Relaxed structures: Zr4SnC2Se

Films of Zr4SnC2Se with (11-20) faces were cut to different thicknesses. Each has the bulk's composition, and bare surfaces. Indices refer to the conventional cell of the ordered crystal (P-6m2). The in-plane lattice was held at the bulk's, and all atoms relaxed.

The (11-20) surface of Zr4SnC2Se (P-6m2), 5.1 Å film, relaxed in r2SCAN:
24
Lattice="13.5888 0 0 0 5.9442 0 0 0 16.3871" pbc="T T F"
Se 6.794 1.186 6.044
Zr 4.817 3.109 6.549
Zr 8.772 3.109 6.549
Zr 2.533 0.874 6.635
Zr 11.056 0.874 6.635
Sn 0 2.596 6.639
C 3.701 4.976 6.658
C 9.888 4.976 6.658
Zr 5.002 0.069 8.194
Zr 8.587 0.069 8.194
C 3.722 2.016 8.194
C 9.867 2.016 8.194
Zr 2.388 3.995 8.194
Se 6.794 3.966 8.194
Zr 11.2 3.995 8.194
Sn 0 5.861 8.194
Sn 0 2.596 9.748
C 3.701 4.976 9.729
C 9.888 4.976 9.729
Zr 2.533 0.874 9.752
Zr 11.056 0.874 9.752
Zr 4.817 3.109 9.838
Zr 8.772 3.109 9.838
Se 6.794 1.186 10.343

The (11-20) surface of Zr4SnC2Se (P-6m2), 5.1 Å film, relaxed in PBEsol:
24
Lattice="13.5295 0 0 0 5.8666 0 0 0 16.3871" pbc="T T F"
Se 6.765 1.126 6.103
Zr 4.823 3.06 6.577
Zr 8.707 3.06 6.577
Zr 2.52 0.869 6.655
Zr 11.009 0.869 6.655
Sn 0 2.604 6.66
C 3.682 4.915 6.659
C 9.847 4.915 6.659
Zr 4.995 0.075 8.194
Zr 8.534 0.075 8.194
C 3.701 1.993 8.194
C 9.828 1.993 8.194
Zr 2.4 3.937 8.194
Se 6.765 3.904 8.194
Zr 11.13 3.937 8.194
Sn 0 5.784 8.194
Zr 2.52 0.869 9.732
Zr 11.009 0.869 9.732
Sn 0 2.604 9.728
C 3.682 4.915 9.728
C 9.847 4.915 9.728
Zr 4.823 3.06 9.81
Zr 8.707 3.06 9.81
Se 6.765 1.126 10.284

The (11-20) surface of Zr4SnC2Se (P-6m2), 6.8 Å film, relaxed in r2SCAN:
32
Lattice="13.5888 0 0 0 5.9442 0 0 0 18.0806" pbc="T T F"
Se 6.794 1.168 6.049
Zr 4.775 3.094 6.518
Zr 8.814 3.094 6.518
Zr 2.495 0.85 6.58
Zr 11.093 0.85 6.58
C 3.662 4.958 6.667
C 9.926 4.958 6.667
Sn 0 2.682 6.844
Sn 0 5.78 7.916
C 3.697 2.031 8.135
C 9.891 2.031 8.135
Se 6.794 3.977 8.092
Zr 4.936 0.064 8.16
Zr 8.653 0.064 8.16
Zr 2.429 3.996 8.252
Zr 11.159 3.996 8.252
Zr 2.429 1.024 9.829
Zr 11.159 1.024 9.829
Zr 4.936 3.036 9.921
Zr 8.653 3.036 9.921
C 3.697 5.003 9.945
C 9.891 5.003 9.945
Se 6.794 1.005 9.989
Sn 0 2.808 10.165
Sn 0 5.654 11.237
C 3.662 1.986 11.413
C 9.926 1.986 11.413
Zr 2.495 3.822 11.5
Zr 11.093 3.822 11.5
Zr 4.775 0.122 11.563
Zr 8.814 0.122 11.563
Se 6.794 4.14 12.031

The (11-20) surface of Zr4SnC2Se (P-6m2), 6.8 Å film, relaxed in PBEsol:
32
Lattice="13.5295 0 0 0 5.8666 0 0 0 18.0806" pbc="T T F"
Se 6.765 1.12 6.136
Zr 2.474 0.843 6.621
Zr 11.056 0.843 6.621
Zr 4.793 3.059 6.581
Zr 8.737 3.059 6.581
C 3.63 4.891 6.673
C 9.9 4.891 6.673
Sn 0 2.682 6.846
Sn 0 5.716 7.953
C 3.665 2.002 8.147
C 9.865 2.002 8.147
Se 6.765 3.922 8.123
Zr 4.92 0.063 8.172
Zr 8.609 0.063 8.172
Zr 2.418 3.935 8.256
Zr 11.112 3.935 8.256
Zr 2.418 1.001 9.825
Zr 11.112 1.001 9.825
Zr 4.92 2.996 9.908
Zr 8.609 2.996 9.908
C 3.665 4.935 9.934
C 9.865 4.935 9.934
Se 6.765 0.988 9.958
Sn 0 2.783 10.128
Sn 0 5.615 11.234
C 3.63 1.958 11.407
C 9.9 1.958 11.407
Zr 4.793 0.125 11.5
Zr 8.737 0.125 11.5
Zr 2.474 3.776 11.46
Zr 11.056 3.776 11.46
Se 6.765 4.053 11.944

The (11-20) surface of Zr4SnC2Se (P-6m2), 8.5 Å film, relaxed in r2SCAN:
40
Lattice="13.5888 0 0 0 5.9442 0 0 0 19.7742" pbc="T T F"
Se 6.794 1.148 6.055
Sn 0 2.69 6.535
Zr 4.757 3.073 6.532
Zr 8.832 3.073 6.532
Zr 2.45 0.884 6.584
Zr 11.139 0.884 6.584
C 3.627 4.947 6.67
C 9.961 4.947 6.67
Zr 4.914 0.034 8.111
Zr 8.675 0.034 8.111
Se 6.794 3.963 8.073
Sn 0 5.93 8.063
C 3.645 1.998 8.15
C 9.944 1.998 8.15
Zr 2.356 3.981 8.181
Zr 11.233 3.981 8.181
Zr 2.436 0.981 9.887
Se 6.794 1.03 9.887
Zr 11.152 0.981 9.887
Sn 0 2.869 9.887
Zr 4.851 3.006 9.887
Zr 8.738 3.006 9.887
C 3.656 4.987 9.887
C 9.933 4.987 9.887
C 3.645 1.998 11.624
C 9.944 1.998 11.624
Zr 2.356 3.981 11.594
Zr 11.233 3.981 11.594
Zr 4.914 0.034 11.663
Zr 8.675 0.034 11.663
Se 6.794 3.963 11.701
Sn 0 5.93 11.711
C 3.627 4.947 13.104
C 9.961 4.947 13.104
Zr 2.45 0.884 13.19
Zr 11.139 0.884 13.19
Sn 0 2.69 13.239
Zr 4.757 3.073 13.242
Zr 8.832 3.073 13.242
Se 6.794 1.148 13.719

The (11-20) surface of Zr4SnC2Se (P-6m2), 8.5 Å film, relaxed in PBEsol:
40
Lattice="13.5295 0 0 0 5.8666 0 0 0 19.7742" pbc="T T F"
Se 6.765 1.111 6.128
Zr 2.434 0.87 6.635
Zr 11.096 0.87 6.635
Sn 0 2.691 6.584
Zr 4.771 3.036 6.593
Zr 8.759 3.036 6.593
C 3.611 4.884 6.685
C 9.919 4.884 6.685
Zr 4.904 0.039 8.14
Zr 8.625 0.039 8.14
Se 6.765 3.906 8.113
Sn 0 5.838 8.089
C 3.62 1.972 8.172
C 9.909 1.972 8.172
Zr 2.363 3.923 8.205
Zr 11.167 3.923 8.205
Zr 2.422 0.965 9.887
Se 6.765 1.01 9.887
Zr 11.107 0.965 9.887
Sn 0 2.855 9.887
Zr 4.844 2.963 9.887
Zr 8.686 2.963 9.887
C 3.637 4.922 9.887
C 9.893 4.922 9.887
Zr 4.904 0.039 11.634
Zr 8.625 0.039 11.634
C 3.62 1.972 11.603
C 9.909 1.972 11.603
Zr 2.363 3.923 11.569
Zr 11.167 3.923 11.569
Se 6.765 3.906 11.661
Sn 0 5.838 11.685
Zr 2.434 0.87 13.14
Zr 11.096 0.87 13.14
C 3.611 4.884 13.09
C 9.919 4.884 13.09
Sn 0 2.691 13.19
Zr 4.771 3.036 13.181
Zr 8.759 3.036 13.181
Se 6.765 1.111 13.647
